Relaxed structures: Pb2SeTe

One point defect at a time was put into Pb2SeTe: Se vacancy; Te vacancy; Te interstitial. The perfect cell has 32 atoms. Its lattice was held, and the atoms relaxed.

Pb2SeTe (Pmm2), relaxed in LDA (CP2K):
{"group": "Pmm2", "cell": {"a": 4.368, "b": 6.189, "c": 4.431}, "sites": [["Pb", "1a", 0, 0, 0.0039], ["Pb", "1d", 0.5, 0.5, 0.5555], ["Se", "1c", 0.5, 0, 0.5644], ["Te", "1b", 0, 0.5, 0.0691]]}

A neutral Se vacancy in Pb2SeTe (Pmm2), 32-atom cell, relaxed in r2SCAN (our DFT code):
{"group": "Fmm2", "cell": {"a": 12.726, "b": 17.962, "c": 18.35}, "sites": [["Pb", "8b", 0.25, 0.25, 0.0115], ["Pb", "8b", 0.25, 0.25, 0.2656], ["Pb", "8c", 0, 0.0953, 0.1261], ["Pb", "8c", 0, 0.1169, 0.64], ["Pb", "8c", 0, 0.1368, 0.8867], ["Pb", "8c", 0, 0.138, 0.3876], ["Pb", "8d", 0.2384, 0, 0.5182], ["Pb", "8d", 0.2492, 0, 0.7621], ["Se", "4a", 0, 0, 0.2525], ["Se", "4a", 0, 0, 0.5192], ["Se", "4a", 0, 0, 0.7529], ["Se", "8c", 0, 0.2439, 0.7725], ["Se", "8c", 0, 0.2496, 0.5033], ["Te", "16e", 0.2478, 0.1269, 0.1372], ["Te", "16e", 0.2492, 0.1226, 0.3874]]}

A neutral Se vacancy in Pb2SeTe (Pmm2), 32-atom cell, relaxed in PBEsol (our DFT code):
{"group": "Fmm2", "cell": {"a": 12.564, "b": 17.78, "c": 17.915}, "sites": [["Pb", "8b", 0.25, 0.25, 0.2343], ["Pb", "8b", 0.25, 0.25, 0.4887], ["Pb", "8c", 0, 0.0984, 0.874], ["Pb", "8c", 0, 0.1203, 0.3609], ["Pb", "8c", 0, 0.1335, 0.6109], ["Pb", "8c", 0, 0.1371, 0.1172], ["Pb", "8d", 0.2423, 0, 0.482], ["Pb", "8d", 0.2483, 0, 0.2381], ["Se", "4a", 0, 0, 0.243], ["Se", "4a", 0, 0, 0.485], ["Se", "4a", 0, 0, 0.7441], ["Se", "8c", 0, 0.2474, 0.2332], ["Se", "8c", 0, 0.2497, 0.4925], ["Te", "16e", 0.2476, 0.1273, 0.8618], ["Te", "16e", 0.2496, 0.1224, 0.6117]]}

A neutral Se vacancy in Pb2SeTe (Pmm2), 32-atom cell, relaxed in LDA (CP2K):
{"group": "Fmm2", "cell": {"a": 12.377, "b": 17.474, "c": 17.723}, "sites": [["Pb", "8b", 0.25, 0.25, 0.0114], ["Pb", "8b", 0.25, 0.25, 0.2663], ["Pb", "8c", 0, 0.0972, 0.1257], ["Pb", "8c", 0, 0.1186, 0.6389], ["Pb", "8c", 0, 0.135, 0.389], ["Pb", "8c", 0, 0.1374, 0.8833], ["Pb", "8d", 0.2428, 0, 0.5184], ["Pb", "8d", 0.2488, 0, 0.7619], ["Se", "4a", 0, 0, 0.2554], ["Se", "4a", 0, 0, 0.5157], ["Se", "4a", 0, 0, 0.7561], ["Se", "8c", 0, 0.2473, 0.7677], ["Se", "8c", 0, 0.2499, 0.5069], ["Te", "16e", 0.2476, 0.1277, 0.138], ["Te", "16e", 0.2495, 0.1221, 0.3881]]}

A neutral Te vacancy in Pb2SeTe (Pmm2), 32-atom cell, relaxed in r2SCAN (our DFT code):
{"group": "Fmm2", "cell": {"a": 12.726, "b": 17.962, "c": 18.35}, "sites": [["Pb", "8b", 0.25, 0.25, 0.2486], ["Pb", "8b", 0.25, 0.25, 0.4983], ["Pb", "8c", 0, 0.1029, 0.9006], ["Pb", "8c", 0, 0.1241, 0.3898], ["Pb", "8c", 0, 0.1284, 0.1423], ["Pb", "8c", 0, 0.1287, 0.6371], ["Pb", "8d", 0.242, 0, 0.997], ["Pb", "8d", 0.2498, 0, 0.2477], ["Se", "16e", 0.2491, 0.1225, 0.8931], ["Se", "16e", 0.2497, 0.1263, 0.6424], ["Te", "4a", 0, 0, 0.2678], ["Te", "4a", 0, 0, 0.5166], ["Te", "4a", 0, 0, 0.7643], ["Te", "8c", 0, 0.2466, 0.2634], ["Te", "8c", 0, 0.2473, 0.0148]]}

A neutral Te vacancy in Pb2SeTe (Pmm2), 32-atom cell, relaxed in PBEsol (our DFT code):
{"group": "Fmm2", "cell": {"a": 12.564, "b": 17.78, "c": 17.915}, "sites": [["Pb", "8b", 0.25, 0.25, 0.2486], ["Pb", "8b", 0.25, 0.25, 0.4985], ["Pb", "8c", 0, 0.1067, 0.5991], ["Pb", "8c", 0, 0.1237, 0.1106], ["Pb", "8c", 0, 0.1278, 0.862], ["Pb", "8c", 0, 0.1284, 0.3589], ["Pb", "8d", 0.241, 0, 0.4994], ["Pb", "8d", 0.2499, 0, 0.2487], ["Se", "16e", 0.2486, 0.1229, 0.6099], ["Se", "16e", 0.2498, 0.1262, 0.3607], ["Te", "4a", 0, 0, 0.235], ["Te", "4a", 0, 0, 0.7367], ["Te", "4a", 0, 0, 0.9838], ["Te", "8c", 0, 0.2481, 0.4871], ["Te", "8c", 0, 0.2497, 0.7332]]}

A neutral Te vacancy in Pb2SeTe (Pmm2), 32-atom cell, relaxed in LDA (CP2K):
{"group": "Fmm2", "cell": {"a": 12.377, "b": 17.474, "c": 17.723}, "sites": [["Pb", "8b", 0.25, 0.25, 0.2499], ["Pb", "8b", 0.25, 0.25, 0.4994], ["Pb", "8c", 0, 0.1049, 0.9015], ["Pb", "8c", 0, 0.1235, 0.3897], ["Pb", "8c", 0, 0.1285, 0.6377], ["Pb", "8c", 0, 0.1288, 0.142], ["Pb", "8d", 0.2403, 0, 0.9994], ["Pb", "8d", 0.2499, 0, 0.2494], ["Se", "16e", 0.2488, 0.123, 0.8906], ["Se", "16e", 0.25, 0.1261, 0.1399], ["Te", "4a", 0, 0, 0.2665], ["Te", "4a", 0, 0, 0.5169], ["Te", "4a", 0, 0, 0.7636], ["Te", "8c", 0, 0.2477, 0.0139], ["Te", "8c", 0, 0.2499, 0.2672]]}

A neutral Te interstitial in Pb2SeTe (Pmm2), 32-atom cell, relaxed in r2SCAN (our DFT code):
33
Lattice="-8.9809 -6.3632 0 8.9809 -6.3632 0 0 -6.3632 9.1749" pbc="T T T"
Se -2.245 -6.314 1.939
Pb -2.245 -3.323 1.983
Pb -2.245 -9.841 2.065
Pb 2.157 -9.704 2.194
Pb 2.333 -3.341 2.194
Se 2.173 -12.682 2.316
Se 2.317 -6.319 2.316
Se -2.245 -12.745 2.398
Te 4.528 -9.519 4.323
Pb -4.612 -6.397 4.31
Pb 0.121 -6.397 4.31
Te -0.037 -3.156 4.323
Pb -0.002 -12.752 4.36
Pb 4.493 -6.389 4.36
Te -4.39 -9.519 4.466
Te -0.101 -9.519 4.466
Se -2.245 -6.088 6.082
Se 2.233 -12.71 6.445
Se 2.257 -6.347 6.445
Pb -6.758 -9.752 6.58
Pb 2.267 -9.752 6.58
Pb 6.736 -9.6 6.63
Se -2.245 -12.58 6.863
Pb -2.245 -9.557 6.922
Te 6.736 -12.97 8.686
Pb -8.223 -12.795 8.938
Pb 3.732 -12.795 8.938
Te 0.022 -15.989 8.963
Pb -4.278 -12.797 8.964
Pb -0.213 -12.797 8.964
Te -4.689 -9.655 9.019
Te 0.199 -9.655 9.019
Te 4.469 -9.626 8.963

A neutral Te interstitial in Pb2SeTe (Pmm2), 32-atom cell, relaxed in PBEsol (our DFT code):
33
Lattice="-8.8901 -6.282 0 8.8901 -6.282 0 0 -6.282 8.9574" pbc="T T T"
Se -2.223 -6.308 1.948
Pb -2.223 -3.271 1.945
Pb -2.223 -9.695 1.994
Pb 2.133 -9.46 2.154
Se -6.673 -6.31 2.221
Se 2.228 -6.31 2.221
Pb 2.312 -3.178 2.154
Se 6.668 -6.367 2.358
Te 4.479 -9.43 4.225
Pb -4.514 -6.325 4.184
Pb 0.069 -6.325 4.184
Te -0.034 -3.148 4.225
Pb -0.01 -12.598 4.284
Pb 4.455 -6.316 4.284
Te -4.323 -9.428 4.351
Te -0.122 -9.428 4.351
Se -2.223 -5.941 5.932
Se 2.15 -12.62 6.32
Se 2.295 -6.338 6.32
Pb -6.68 -9.592 6.42
Pb 2.235 -9.592 6.42
Pb 6.668 -9.353 6.499
Se -2.223 -12.41 6.634
Pb -2.223 -9.331 6.775
Te 6.668 -12.806 8.516
Te 0.029 -15.803 8.735
Pb -8.138 -12.632 8.727
Pb -4.294 -12.64 8.736
Pb -0.151 -12.64 8.736
Pb 3.693 -12.632 8.727
Te 4.416 -9.521 8.735
Te -4.627 -9.538 8.809
Te 0.182 -9.538 8.809

A neutral Te interstitial in Pb2SeTe (Pmm2), 32-atom cell, relaxed in LDA (CP2K):
33
Lattice="-8.7369 -6.1886 0 8.7369 -6.1886 0 0 -6.1886 8.8614" pbc="T T T"
Se -2.184 -6.213 1.949
Pb -2.184 -9.543 1.997
Pb -2.184 -3.28 1.966
Pb 2.083 -9.38 2.137
Pb 2.285 -3.191 2.137
Se 2.133 -12.363 2.209
Se 2.235 -6.175 2.209
Se 6.553 -6.239 2.253
Pb -4.496 -6.227 4.147
Pb 0.128 -6.227 4.147
Pb -0.042 -12.404 4.185
Te 4.375 -9.251 4.199
Pb 4.41 -6.215 4.185
Te -0.006 -3.063 4.199
Te -4.26 -9.253 4.339
Te -0.108 -9.253 4.339
Se -2.184 -5.726 5.745
Se 2.084 -12.409 6.275
Se 2.285 -6.22 6.275
Pb -6.558 -9.476 6.38
Pb 2.189 -9.476 6.38
Pb 6.553 -9.159 6.42
Se -2.184 -12.258 6.601
Pb -2.184 -9.297 6.717
Te 6.553 -12.702 8.218
Pb -8.013 -12.452 8.624
Pb -4.221 -12.463 8.647
Pb -0.148 -12.463 8.647
Pb 3.645 -12.452 8.624
Te -0.001 -15.579 8.663
Te 4.369 -9.391 8.663
Te -4.537 -9.4 8.759
Te 0.169 -9.4 8.759
